Computed properties of LuGaSn (Imma)

This crystal was built from LuAlSn (Imma; itself made from LuAl2 by substitution) by replacing Al by Ga.

We optimised the atoms and lattice with plane-wave PBE in VASP, keeping the symmetry. For comparison we relaxed it with the machine-learned potential PET-OMAD-S.

Computing times, on virtual CPUs of a shared server
Method | k-points | One run
PBE (VASP) | 10×10×10 | 4.6 min on 2 CPUs
PET-OMAD-S | n/a | under 1 s on 1 CPU
One run is the wall time to compute the 6-atom cell from scratch, at fixed geometry with those k-points, plus any analysis of its bands, orbitals and charges, which differs between methods.

A machine-learned potential finds that this structure, once disturbed, distorts and gains at least 83 meV per atom. The density of states is a broadened average over interpolated bands, and can be 20% or more from the value at the Fermi level itself.

The crystal is orthorhombic (Imma). Its primitive cell in extended XYZ format, in Å:
6
Lattice="-2.6585 3.2763 4.0006 2.6585 -3.2763 4.0006 2.6585 3.2763 -4.0006" pbc="T T T"
Ga 1.329 1.638 2
Ga -1.329 1.638 2
Sn 0 0 4.001
Sn 2.659 0 0
Lu 0 4.915 0.85
Lu 2.659 -1.638 3.15

Property | PBE | PET-OMAD-S
Formation energy (eV/atom) | −0.324 | −0.422
Volume per atom (Å³) | 23.23 | 22.11
Bulk modulus (GPa) | n/a | 67
Density of states at E_F (states/eV per atom) | 0.49 | n/a

It has no band gap in PBE.

At 0 K, PET-OMAD-S finds it unstable, with imaginary vibration at the zone centre (down to 57i cm⁻¹).